Trigonal LiTi2Mn6O13 from first principles

The starting structure is that of NaTi8O13 (R-3), with the Ti on one of its sites replaced by Mn, and Na replaced by Li.

VASP relaxed the atoms and the lattice in PBE+U, with PBE PAW potentials (Li_sv, O, Ti_pv, Mn_pv), a 520 eV cutoff, Gaussian smearing of 0.05 eV, U = 3.9 eV on Mn d and 4×4×4 k-points along the computed cell's own vectors. r2SCAN was run once at that geometry, with no U, from the same starting spins. The spins are collinear and spin–orbit coupling is left out, so no moment has an orbital part. An atom's moment is the part within a sphere round it, so the atoms' moments needn't add up to the cell's. In a test, such moments on V to Ni lay typically 0.2 to 0.4 μB from measured ordered moments. In a test, a search of spin orders like the one below ended with antiparallel spins for three in four known antiferromagnets, and with parallel ones for seven in eight ferromagnets.

Computing times, on virtual CPUs of a shared Intel Xeon server
Method | k-points | Work | Runs | Total CPU time
PBE+U (VASP) | 4×4×4 | 1 cell of 22 atoms, relaxed | 5 | 3 h
r2SCAN (VASP) | 4×4×4 | 1 cell of 22 atoms, fixed geometry | 1 | 41 min
A total includes any relaxation, mostly from another method's geometry, and further runs for band edges, spin states, other properties or references, whose cells and meshes can differ.

A machine-learned potential finds that the relaxed structure, once disturbed, distorts and gains about 48 meV per atom or more. In a metal, r2SCAN tends to overstate moments. The PBE+U formation energy is against the pure elements, each relaxed by the same method but with no U on Mn. It includes the fitted corrections of Wang et al. (2021) that the Materials Project uses: −0.687 eV for each O and −1.668 eV for each Mn. In a test on known compounds, such values lay typically 0.05 eV per atom from measured enthalpies, and over 0.18 in one case of ten. It doesn't show whether the crystal is stable against other compounds.

Net spin moment of the 22-atom cell: PBE+U gives 25.00 μB, r2SCAN gives 25.00 μB
Formation energy: PBE+U gives −2.364 eV/atom
Volume: PBE+U gives 11.64 Å³ per atom

In PBE+U the state given has parallel spins, and no gap or one of under 0.1 eV. Its spins started with sizes of 0.6 μB on Ti and 5 μB on Mn. The crystal was first relaxed from a start with parallel spins, and two other patterns of signs were then tried at that geometry. The first state is the one given. The nearest other had antiparallel spins that don't cancel, with a net moment of 17.00 μB for this cell, and lay 44 meV per atom of Mn above it. An order that wasn't tried may lie lower. The relaxation kept the symmetry of the atoms and their starting spins. Any distortions of under 0.02 Å were then averaged out.

The crystal is trigonal, R-3 (No. 148, hexagonal axes), with a = 7.859 Å, c = 14.368 Å. These and the sites are of the conventional cell, and the computed one has 22 atoms.

Element | Site | Position | Spin moment in PBE+U (μB) | Spin moment in r2SCAN (μB)
Li | 3b | 0, 0, 1/2 | 0.00 | 0.00
O | 3a | 0, 0, 0 | 0.04 | 0.13
O | 18f | 0.4256, 0.2198, 0.0004 | −0.04 | 0.00
O | 18f | 0.1771, 0.2157, 0.1692 | −0.05 | 0.01
Ti | 6c | 0, 0, 0.2698 | 0.14 | 0.16
Mn | 18f | 0.2411, 0.0140, 0.0862 | 4.08 | 3.93